Relaxed structures: RuNbO4

The crystal structure of RuNbO4 was changed from Cmmm to I-4m2 or P21/c. The composition was held, and the atoms and the lattice relaxed within each structure's symmetry.

RuNbO4 (P21/c), relaxed in PBE:
{"group": "P2_1/c", "cell": {"a": 4.717, "b": 5.007, "c": 12.142, "beta": 111.78}, "sites": [["Nb", "4e", 0.1886, 0.2226, 0.1845], ["O", "4e", 0.0667, 0.1052, 0.8135], ["O", "4e", 0.1728, 0.603, 0.9338], ["O", "4e", 0.3365, 0.0633, 0.0634], ["O", "4e", 0.451, 0.5307, 0.1912], ["Ru", "4e", 0.4364, 0.221, 0.4384]]}
